Relaxed structures: GeSe2O6

In GeSe2O6, a fraction x of the Ge atoms was replaced by Si. Every composition used one cell of 18 atoms with 2 of these sites, and the atoms and the lattice relaxed.

GeSe2O6 (P21/c), relaxed in optPBE-vdW (VASP):
{"group": "P2_1/c", "cell": {"a": 5.15, "b": 6.769, "c": 8.966, "beta": 124.02}, "sites": [["Ge", "2a", 0, 0, 0], ["O", "4e", 0.1932, 0.578, 0.7462], ["O", "4e", 0.279, 0.2256, 0.0796], ["O", "4e", 0.296, 0.6656, 0.4937], ["Se", "4e", 0.3197, 0.6764, 0.3041]]}

GeSe2O6 (P21/c), relaxed in r2SCAN+D3(BJ) (our DFT code):
{"group": "P2_1/c", "cell": {"a": 5.061, "b": 6.756, "c": 8.795, "beta": 124.11}, "sites": [["Ge", "2a", 0, 0, 0], ["O", "4e", 0.1967, 0.5829, 0.7448], ["O", "4e", 0.2826, 0.219, 0.0821], ["O", "4e", 0.2896, 0.663, 0.4877], ["Se", "4e", 0.3164, 0.6754, 0.3006]]}

SiGeSe4O12 (P-1), relaxed in PBEsol (our DFT code):
{"group": "P-1", "cell": {"a": 5.001, "b": 6.728, "c": 7.211, "alpha": 90.32, "beta": 90.88, "gamma": 90.86}, "sites": [["Ge", "1a", 0, 0, 0], ["O", "2i", 0.053, 0.9134, 0.2476], ["O", "2i", 0.1908, 0.7771, 0.9092], ["O", "2i", 0.2138, 0.6561, 0.4869], ["O", "2i", 0.2988, 0.2919, 0.5768], ["O", "2i", 0.3087, 0.1645, 0.0108], ["O", "2i", 0.4538, 0.42, 0.2654], ["Se", "2i", 0.0123, 0.3324, 0.6995], ["Se", "2i", 0.4828, 0.8241, 0.7936], ["Si", "1h", 0.5, 0.5, 0.5]]}

SiGeSe4O12 (P-1), relaxed in optPBE-vdW (VASP):
{"group": "P-1", "cell": {"a": 5.068, "b": 6.744, "c": 7.305, "alpha": 90.32, "beta": 90.96, "gamma": 90.85}, "sites": [["Ge", "1a", 0, 0, 0], ["O", "2i", 0.054, 0.9171, 0.2487], ["O", "2i", 0.1909, 0.7733, 0.9116], ["O", "2i", 0.2147, 0.6573, 0.4889], ["O", "2i", 0.2989, 0.2892, 0.5753], ["O", "2i", 0.3086, 0.166, 0.0084], ["O", "2i", 0.4522, 0.4226, 0.2655], ["Se", "2i", 0.0122, 0.3317, 0.6982], ["Se", "2i", 0.4822, 0.8237, 0.7952], ["Si", "1h", 0.5, 0.5, 0.5]]}

SiGeSe4O12 (P-1), relaxed in r2SCAN+D3(BJ) (our DFT code):
{"group": "P-1", "cell": {"a": 4.986, "b": 6.73, "c": 7.168, "alpha": 90.3, "beta": 90.94, "gamma": 90.83}, "sites": [["Ge", "1a", 0, 0, 0], ["O", "2i", 0.0499, 0.9119, 0.2466], ["O", "2i", 0.1919, 0.7801, 0.9086], ["O", "2i", 0.214, 0.6553, 0.483], ["O", "2i", 0.2973, 0.2946, 0.5781], ["O", "2i", 0.3082, 0.1631, 0.014], ["O", "2i", 0.4564, 0.4176, 0.2661], ["Se", "2i", 0.0124, 0.3326, 0.7017], ["Se", "2i", 0.4823, 0.8248, 0.7921], ["Si", "1h", 0.5, 0.5, 0.5]]}

SiSe2O6 (P21/c), relaxed in r2SCAN (our DFT code):
{"group": "P2_1/c", "cell": {"a": 4.935, "b": 6.75, "c": 8.588, "beta": 124.29}, "sites": [["O", "4e", 0.1897, 0.5913, 0.7333], ["O", "4e", 0.2689, 0.654, 0.4778], ["O", "4e", 0.2855, 0.2027, 0.0889], ["Se", "4e", 0.3013, 0.665, 0.288], ["Si", "2a", 0, 0, 0]]}

SiSe2O6 (P21/c), relaxed in PBEsol (our DFT code):
{"group": "P2_1/c", "cell": {"a": 4.94, "b": 6.635, "c": 8.595, "beta": 124.24}, "sites": [["O", "4e", 0.1892, 0.5834, 0.7369], ["O", "4e", 0.2772, 0.2114, 0.0832], ["O", "4e", 0.2785, 0.6573, 0.4863], ["Se", "4e", 0.3087, 0.6679, 0.2939], ["Si", "2a", 0, 0, 0]]}

SiSe2O6 (P21/c), relaxed in optPBE-vdW (VASP):
{"group": "P2_1/c", "cell": {"a": 5.003, "b": 6.67, "c": 8.695, "beta": 124.22}, "sites": [["O", "4e", 0.1882, 0.5815, 0.7368], ["O", "4e", 0.2762, 0.2131, 0.0821], ["O", "4e", 0.2789, 0.658, 0.4876], ["Se", "4e", 0.3091, 0.6676, 0.2942], ["Si", "2a", 0, 0, 0]]}

SiSe2O6 (P21/c), relaxed in r2SCAN+D3(BJ) (our DFT code):
{"group": "P2_1/c", "cell": {"a": 4.926, "b": 6.656, "c": 8.55, "beta": 124.29}, "sites": [["O", "4e", 0.1907, 0.5864, 0.7357], ["O", "4e", 0.274, 0.6559, 0.482], ["O", "4e", 0.2807, 0.2077, 0.0851], ["Se", "4e", 0.306, 0.6671, 0.2913], ["Si", "2a", 0, 0, 0]]}
